Relaxed structures: ReAl12

Films of ReAl12 with (001) faces were cut to different thicknesses. Each has the bulk's composition, and bare surfaces. The in-plane lattice was held at the bulk's, and all atoms relaxed.

ReAl12 (Im-3), relaxed in r2SCAN:
{"group": "Im-3", "cell": {"a": 7.481}, "sites": [["Al", "24g", 0, 0.308, 0.1876], ["Re", "2a", 0, 0, 0]]}

ReAl12 (Im-3), relaxed in PBEsol:
{"group": "Im-3", "cell": {"a": 7.485}, "sites": [["Al", "24g", 0, 0.3087, 0.187], ["Re", "2a", 0, 0, 0]]}

The (001) surface of ReAl12 (Im-3), 3.7 Å film, relaxed in r2SCAN:
13
Lattice="7.4815 0 0 0 7.4815 0 0 0 15.8647" pbc="T T F"
Al 1.334 0 6.557
Al 6.148 0 6.557
Al 3.741 1.454 6.584
Al 3.741 6.027 6.584
Al 1.499 2.398 7.932
Al 5.983 2.398 7.932
Re 3.741 3.741 7.932
Al 1.499 5.083 7.932
Al 5.983 5.083 7.932
Al 1.334 0 9.308
Al 6.148 0 9.308
Al 3.741 1.454 9.28
Al 3.741 6.027 9.28

The (001) surface of ReAl12 (Im-3), 3.7 Å film, relaxed in PBEsol:
13
Lattice="7.4854 0 0 0 7.4854 0 0 0 15.8647" pbc="T T F"
Al 1.338 0 6.563
Al 6.147 0 6.563
Al 3.743 1.481 6.577
Al 3.743 6.004 6.577
Al 1.477 2.403 7.932
Al 6.008 2.403 7.932
Re 3.743 3.743 7.932
Al 1.477 5.083 7.932
Al 6.008 5.083 7.932
Al 1.338 0 9.301
Al 6.147 0 9.301
Al 3.743 1.481 9.288
Al 3.743 6.004 9.288

The (001) surface of ReAl12 (Im-3), 7.5 Å film, relaxed in r2SCAN:
26
Lattice="7.4815 0 0 0 7.4815 0 0 0 19.6074" pbc="T T F"
Al 1.323 0 6.68
Al 6.159 0 6.68
Al 3.741 1.451 6.698
Al 3.741 6.031 6.698
Al 1.452 2.395 7.853
Al 6.03 2.395 7.853
Al 1.452 5.086 7.853
Al 6.03 5.086 7.853
Re 3.741 3.741 8.033
Al 1.418 0 9.403
Al 6.064 0 9.403
Al 3.741 1.46 9.428
Al 3.741 6.022 9.428
Al 0 2.281 10.179
Al 2.323 3.741 10.205
Al 5.158 3.741 10.205
Al 0 5.201 10.179
Re 0 0 11.574
Al 2.289 1.345 11.755
Al 5.192 1.345 11.755
Al 2.289 6.136 11.755
Al 5.192 6.136 11.755
Al 0 2.29 12.909
Al 2.418 3.741 12.928
Al 5.063 3.741 12.928
Al 0 5.191 12.909

The (001) surface of ReAl12 (Im-3), 7.5 Å film, relaxed in PBEsol:
26
Lattice="7.4854 0 0 0 7.4854 0 0 0 19.6074" pbc="T T F"
Al 1.324 0 6.667
Al 6.162 0 6.667
Al 3.743 1.465 6.686
Al 3.743 6.02 6.686
Al 1.445 2.399 7.845
Al 6.04 2.399 7.845
Al 1.445 5.086 7.845
Al 6.04 5.086 7.845
Re 3.743 3.743 8.047
Al 1.417 0 9.393
Al 6.069 0 9.393
Al 3.743 1.457 9.427
Al 3.743 6.028 9.427
Al 0 2.286 10.181
Al 2.326 3.743 10.215
Al 5.159 3.743 10.215
Al 0 5.2 10.181
Re 0 0 11.561
Al 2.298 1.343 11.762
Al 5.188 1.343 11.762
Al 2.298 6.142 11.762
Al 5.188 6.142 11.762
Al 0 2.278 12.921
Al 2.419 3.743 12.941
Al 5.066 3.743 12.941
Al 0 5.208 12.921

The (001) surface of ReAl12 (Im-3), 11.2 Å film, relaxed in r2SCAN:
39
Lattice="7.4815 0 0 0 7.4815 0 0 0 23.3502" pbc="T T F"
Al 1.311 0 6.668
Al 6.171 0 6.668
Al 3.741 1.447 6.71
Al 3.741 6.034 6.71
Al 1.45 2.383 7.887
Al 6.032 2.383 7.887
Al 1.45 5.098 7.887
Al 6.032 5.098 7.887
Re 3.741 3.741 8.042
Al 1.425 0 9.401
Al 6.057 0 9.401
Al 3.741 1.455 9.426
Al 3.741 6.026 9.426
Al 2.33 3.741 10.244
Al 5.152 3.741 10.244
Al 0 2.294 10.252
Al 0 5.188 10.252
Re 0 0 11.675
Al 2.269 1.411 11.675
Al 5.212 1.411 11.675
Al 2.269 6.071 11.675
Al 5.212 6.071 11.675
Al 0 2.294 13.099
Al 2.33 3.741 13.107
Al 5.152 3.741 13.107
Al 0 5.188 13.099
Al 1.425 0 13.949
Al 6.057 0 13.949
Al 3.741 1.455 13.924
Al 3.741 6.026 13.924
Re 3.741 3.741 15.308
Al 1.45 2.383 15.463
Al 6.032 2.383 15.463
Al 1.45 5.098 15.463
Al 6.032 5.098 15.463
Al 3.741 1.447 16.641
Al 3.741 6.034 16.641
Al 1.311 0 16.682
Al 6.171 0 16.682

The (001) surface of ReAl12 (Im-3), 11.2 Å film, relaxed in PBEsol:
39
Lattice="7.4854 0 0 0 7.4854 0 0 0 23.3502" pbc="T T F"
Al 1.312 0 6.659
Al 6.174 0 6.659
Al 3.743 1.463 6.686
Al 3.743 6.022 6.686
Al 1.442 2.387 7.877
Al 6.044 2.387 7.877
Al 1.442 5.098 7.877
Al 6.044 5.098 7.877
Re 3.743 3.743 8.047
Al 1.417 0 9.391
Al 6.068 0 9.391
Al 3.743 1.447 9.41
Al 3.743 6.038 9.41
Al 2.336 3.743 10.247
Al 5.15 3.743 10.247
Al 0 2.302 10.257
Al 0 5.183 10.257
Re 0 0 11.675
Al 2.281 1.401 11.675
Al 5.204 1.401 11.675
Al 2.281 6.084 11.675
Al 5.204 6.084 11.675
Al 0 2.302 13.093
Al 2.336 3.743 13.103
Al 5.15 3.743 13.103
Al 0 5.183 13.093
Al 3.743 1.447 13.94
Al 3.743 6.038 13.94
Al 1.417 0 13.959
Al 6.068 0 13.959
Re 3.743 3.743 15.303
Al 1.442 2.387 15.473
Al 6.044 2.387 15.473
Al 1.442 5.098 15.473
Al 6.044 5.098 15.473
Al 1.312 0 16.692
Al 6.174 0 16.692
Al 3.743 1.463 16.664
Al 3.743 6.022 16.664
